Relaxed structures: RbPS3

One point defect at a time was put into RbPS3: P vacancy; S-on-P antisite; S vacancy (3-fold site). The perfect cell has 40 atoms. Its lattice was held, and the atoms relaxed.

A neutral P vacancy in RbPS3 (Immm), 40-atom cell, spin-polarized, relaxed in HSE06:
39
Lattice="7.1187 -8.9201 0 7.1187 8.9201 0 -7.1187 0 9.4263" pbc="T T T"
S 10.537 2.944 0.026
S 10.505 -3.001 0.073
S 3.44 -2.881 0.072
S 3.463 2.827 0.07
P 3.618 -4.451 1.526
P 3.617 4.378 1.547
S 8.704 -0.06 2.034
S 5.548 -8.724 2.126
S 5.421 -4.483 2.316
S 5.421 4.433 2.334
S 5.351 -0.024 2.38
S 2.059 -4.445 2.715
S 0.221 0.772 2.665
S 2.07 4.334 2.75
P 7.136 -0.046 3.224
S 0.247 1.567 4.518
S 0.168 -1.837 4.709
S 7.296 -1.586 4.702
S 7.326 1.499 4.696
Rb 3.788 -6.692 4.773
Rb 3.851 6.712 4.764
Rb 3.591 -2.2 4.923
Rb 3.775 2.205 4.901
P 0.116 -0.259 5.889
P 7.227 -0.042 6.173
S 1.889 -4.562 6.914
S -1.613 0.034 6.866
S 1.831 4.531 6.924
S 1.735 0.051 7.029
S 5.195 4.526 7.04
S 5.248 -4.488 7.094
S 5.482 -0.021 7.104
S -5.399 -0.042 7.303
P 3.508 -4.542 8.03
P 3.469 4.512 8.008
Rb -0.118 -6.431 9.085
Rb -0.137 -2.146 9.166
Rb -0.097 2.137 9.197
Rb -0.136 6.526 9.348

A neutral P vacancy in RbPS3 (Immm), 40-atom cell, spin-polarized, relaxed in PBEsol:
39
Lattice="6.9176 -8.478 0 6.9176 8.478 0 -6.9176 0 9.2293" pbc="T T T"
S 10.226 -2.762 0.018
S 3.343 -2.613 0.014
S 3.379 2.581 0.041
P 3.472 -4.188 1.48
P 3.47 4.16 1.503
S 8.579 -0.041 1.993
S 12.063 0.251 2.007
S 5.201 -0.008 2.264
S 5.25 -4.19 2.352
S 5.252 4.215 2.369
S 1.856 -4.183 2.613
S 1.861 4.121 2.643
S 0.082 0.31 2.708
P 6.976 -0.026 3.154
S 0.261 1.497 4.383
Rb 3.657 -6.399 4.596
S 0.251 -1.794 4.636
S 7.119 -1.585 4.629
S 7.133 1.541 4.622
Rb 3.713 6.438 4.572
Rb 3.595 -2.091 4.774
Rb 3.674 2.087 4.751
P 0.155 -0.185 5.851
P 7.048 -0.019 6.102
S 1.788 -4.347 6.68
S 1.751 4.314 6.666
S -1.603 0.006 6.807
S 5.142 4.317 6.821
S 5.178 -4.29 6.868
S 5.293 -0.005 7.029
S 1.771 0.065 7.014
S -5.158 -0.021 7.223
P 3.42 -4.333 7.789
P 3.395 4.305 7.762
Rb -0.098 -6.13 9.076
Rb -0.1 -2.088 9.06
Rb -0.07 2.092 9.087
S 3.345 2.73 9.222
Rb -0.139 6.213 9.196

A neutral P vacancy in RbPS3 (Immm), 40-atom cell, spin-polarized, relaxed in r2SCAN:
39
Lattice="7.0292 -8.6327 0 7.0292 8.6327 0 -7.0292 0 9.3404" pbc="T T T"
S 10.488 -2.821 0.024
S 3.49 -2.738 0.039
S 3.495 2.688 0.022
Rb 6.98 6.31 0.031
P 3.546 -4.321 1.5
P 3.546 4.25 1.507
S 5.457 -8.441 2.105
S 8.704 -0.043 2.105
S 5.325 -0.024 2.248
S 5.28 -4.338 2.435
S 5.284 4.278 2.436
S 1.889 -4.324 2.56
S 1.898 4.225 2.58
S 0.2 0.842 2.684
P 7.06 -0.04 3.197
S 0.176 1.611 4.546
Rb 3.643 -6.562 4.693
S 0.112 -1.823 4.672
S 7.134 -1.599 4.675
S 7.151 1.517 4.681
Rb 3.689 6.551 4.676
Rb 3.55 -2.134 4.789
Rb 3.655 2.117 4.804
P 0.08 -0.289 5.91
P 7.099 -0.045 6.162
S 1.874 -4.376 6.814
S 1.813 4.37 6.843
S 5.252 -4.349 6.926
S -1.626 -0.007 6.924
S 5.192 4.381 6.879
S 1.742 0.009 6.997
S 5.376 -0.034 7.129
S -5.304 -0.043 7.233
P 3.527 -4.379 7.885
P 3.488 4.354 7.878
Rb -0.051 -6.199 9.056
Rb -0.03 -2.15 9.174
Rb -0.011 2.122 9.177
S 3.479 2.77 9.331

A neutral S-on-P antisite in RbPS3 (Immm), 40-atom cell, spin-polarized, relaxed in HSE06:
40
Lattice="7.1187 -8.9201 0 7.1187 8.9201 0 -7.1187 0 9.4263" pbc="T T T"
S 3.558 2.915 0.029
S 10.667 2.915 0.029
S 3.581 -2.91 0.058
S 10.644 -2.91 0.058
P 3.561 -4.473 1.523
P 3.545 4.447 1.523
S 1.656 -0.148 2.038
S 12.57 -0.148 2.038
S 5.424 0.002 2.221
S 8.802 0.002 2.221
S 1.871 -4.463 2.53
S 5.251 -4.502 2.532
S 1.856 4.418 2.532
S 5.236 4.457 2.53
S -0.006 -0.016 3.075
P 7.113 0.004 3.235
S -0.006 -1.426 4.614
S 7.113 -1.544 4.71
S 7.113 1.553 4.709
Rb 3.599 -6.73 4.813
Rb 3.559 -2.196 4.767
Rb 3.507 2.19 4.813
Rb 3.548 6.724 4.767
S -0.006 1.823 4.973
P 7.113 0.006 6.182
P -0.006 0.157 6.16
S 1.855 -4.457 6.977
S 5.226 -4.422 6.981
S 1.881 4.498 6.981
S 5.252 4.463 6.977
S 1.683 -8.915 7.197
S -1.693 -0.05 7.185
S 1.681 -0.05 7.185
S 5.424 0.005 7.197
P 3.54 -4.443 7.999
P 3.567 4.477 7.999
Rb -0.006 6.531 9.31
Rb -0.006 -6.584 9.352
Rb -0.006 -2.237 9.372
Rb -0.006 2.234 9.377

A neutral S-on-P antisite in RbPS3 (Immm), 40-atom cell, spin-polarized, relaxed in PBEsol:
40
Lattice="6.9176 -8.478 0 6.9176 8.478 0 -6.9176 0 9.2293" pbc="T T T"
S 3.474 -2.663 0.04
S 10.35 -2.663 0.04
S 3.461 2.679 0.015
S 10.363 2.679 0.015
P 3.457 -4.245 1.504
P 3.449 4.233 1.504
S 1.672 -0.154 1.964
S 12.152 -0.154 1.964
S 5.212 0.004 2.137
S 8.612 0.004 2.137
S 5.158 -4.274 2.513
S 1.755 -4.236 2.512
S 1.748 4.204 2.513
S 5.151 4.243 2.512
S -0.006 -0.034 3.004
P 6.912 0.003 3.154
S 6.912 -1.568 4.622
S -0.006 -1.477 4.567
S 6.912 1.568 4.628
Rb 3.485 -6.434 4.69
Rb 3.449 -2.043 4.653
Rb 3.421 2.044 4.69
Rb 3.457 6.435 4.653
S -0.006 1.817 4.859
P 6.912 -0.001 6.097
P -0.006 0.16 6.07
S 1.74 -4.234 6.769
S 5.136 -4.211 6.764
S 5.166 4.244 6.769
S 1.77 4.267 6.764
S -5.222 -0.003 7.11
S -1.704 -0.027 7.102
S 1.693 -0.027 7.102
S 5.211 -0.003 7.11
P 3.441 -4.22 7.785
P 3.466 4.258 7.785
Rb -0.006 6.176 9.139
Rb -0.006 -6.237 9.184
Rb -0.006 -2.164 9.192
Rb -0.006 2.167 9.194

A neutral S-on-P antisite in RbPS3 (Immm), 40-atom cell, spin-polarized, relaxed in r2SCAN:
40
Lattice="7.0292 -8.6327 0 7.0292 8.6327 0 -7.0292 0 9.3404" pbc="T T T"
S 3.536 -2.751 0.043
S 10.511 -2.751 0.043
S 3.512 2.761 0.013
S 10.534 2.761 0.013
P 3.515 -4.327 1.512
P 3.503 4.306 1.512
S 1.668 -0.15 2.006
S 12.379 -0.15 2.006
S 5.329 0.007 2.189
S 8.717 0.007 2.189
S 5.208 -4.356 2.521
S 1.818 -4.319 2.514
S 1.809 4.276 2.521
S 5.2 4.314 2.514
S -0.006 -0.036 3.038
P 7.023 0.006 3.203
S -0.006 -1.461 4.602
Rb 3.544 -6.555 4.747
Rb 3.506 -2.082 4.707
S 7.023 -1.557 4.678
S 7.023 1.565 4.683
Rb 3.474 2.078 4.747
Rb 3.511 6.551 4.707
S -0.006 1.826 4.944
P -0.006 0.165 6.139
P 7.023 0.003 6.161
S 1.799 -4.311 6.875
S 5.182 -4.28 6.874
S 5.218 4.321 6.875
S 1.836 4.353 6.874
S -5.341 0.001 7.171
S -1.699 -0.04 7.163
S 1.687 -0.04 7.163
S 5.329 0.001 7.171
P 3.492 -4.297 7.89
P 3.526 4.336 7.89
Rb -0.006 6.286 9.244
Rb -0.006 -6.347 9.296
Rb -0.006 -2.209 9.312
Rb -0.006 2.209 9.302

A neutral S vacancy (3-fold site) in RbPS3 (Immm), 40-atom cell, relaxed in HSE06:
39
Lattice="7.1187 -8.9201 0 7.1187 8.9201 0 -7.1187 0 9.4263" pbc="T T T"
S 10.392 -3.038 0.039
S 3.322 -2.793 0.042
S 3.322 2.793 0.042
S 10.392 3.038 0.039
P 3.486 -4.341 1.511
P 3.486 4.341 1.511
S 8.674 0 2.065
S 5.291 -4.379 2.313
S -1.615 0 2.267
S 5.291 4.379 2.313
S 5.326 0 2.473
S 1.94 -4.314 2.718
S 1.94 4.314 2.718
P 0.248 0 3.021
P 7.131 0 3.282
Rb 3.846 -6.732 4.624
S 0.333 -1.537 4.604
S 0.333 1.537 4.604
Rb 3.846 6.732 4.624
S 7.342 -1.542 4.751
S 7.342 1.542 4.751
Rb 3.773 -2.251 4.902
Rb 3.773 2.251 4.902
P 0.148 0 6.038
P 7.202 0 6.225
S 1.836 -4.594 6.834
S 1.836 4.594 6.834
S -1.647 0 6.891
S 5.195 -4.546 7.124
S 5.416 0 7.077
S 5.195 4.546 7.124
S 1.687 0 7.282
S -5.473 0 7.415
P 3.417 -4.58 7.994
P 3.417 4.58 7.994
Rb -0.23 -2.167 9.338
Rb -0.23 2.167 9.338
Rb -0.299 -6.591 9.365
Rb -0.299 6.591 9.365

A neutral S vacancy (3-fold site) in RbPS3 (Immm), 40-atom cell, relaxed in PBEsol:
39
Lattice="6.9176 -8.478 0 6.9176 8.478 0 -6.9176 0 9.2293" pbc="T T T"
S 10.129 -2.784 0.026
S 3.253 -2.561 0.03
S 3.253 2.561 0.03
S 10.129 2.784 0.026
P 3.374 -4.128 1.498
P 3.374 4.128 1.498
S 8.539 0 2.011
S 12.184 0 2.169
S 5.157 0 2.318
S 5.161 -4.163 2.357
S 5.161 4.163 2.357
S 1.775 -4.097 2.656
S 1.775 4.097 2.656
P 0.217 0 2.929
P 6.947 0 3.181
Rb 3.675 -6.434 4.534
S 0.296 -1.556 4.52
S 0.296 1.556 4.52
Rb 3.675 6.434 4.534
S 7.12 -1.563 4.65
S 7.12 1.563 4.65
Rb 3.644 -2.101 4.784
Rb 3.644 2.101 4.784
P 0.14 0 5.95
P 7.019 0 6.125
S 1.717 -4.357 6.648
S 1.717 4.357 6.648
S -1.646 0 6.84
S 5.104 -4.318 6.896
S 5.104 4.318 6.896
S 5.244 0 7.018
S 1.72 0 7.161
S -5.209 0 7.272
P 3.328 -4.347 7.786
P 3.328 4.347 7.786
Rb -0.227 -6.229 9.195
Rb -0.18 -2.103 9.162
Rb -0.18 2.103 9.162
Rb -0.227 6.229 9.195

A neutral S vacancy (3-fold site) in RbPS3 (Immm), 40-atom cell, relaxed in r2SCAN:
39
Lattice="7.0292 -8.6327 0 7.0292 8.6327 0 -7.0292 0 9.3404" pbc="T T T"
S 10.397 -2.852 0.03
S 3.402 -2.658 0.027
S 3.402 2.658 0.027
S 10.397 2.852 0.03
P 3.469 -4.216 1.509
P 3.469 4.216 1.509
S 8.631 0 2.105
S 12.38 0 2.186
S 5.249 0 2.32
S 5.215 -4.245 2.429
S 5.215 4.245 2.429
S 1.83 -4.188 2.599
S 1.83 4.188 2.599
P 0.166 0 2.978
P 7.009 0 3.225
Rb 3.66 -6.57 4.607
S 0.219 -1.553 4.578
S 0.219 1.553 4.578
Rb 3.66 6.57 4.607
S 7.135 -1.558 4.703
S 7.135 1.558 4.703
Rb 3.631 -2.126 4.837
Rb 3.631 2.126 4.837
P 0.101 0 6.014
P 7.08 0 6.186
S 1.791 -4.413 6.81
S 1.791 4.413 6.81
S 5.174 -4.383 6.949
S -1.654 0 6.948
S 5.174 4.383 6.949
S 5.342 0 7.13
S 1.708 0 7.181
S -5.338 0 7.274
P 3.435 -4.407 7.89
P 3.435 4.407 7.89
Rb -0.159 -6.336 9.316
Rb -0.107 -2.168 9.271
Rb -0.107 2.168 9.271
Rb -0.159 6.336 9.316
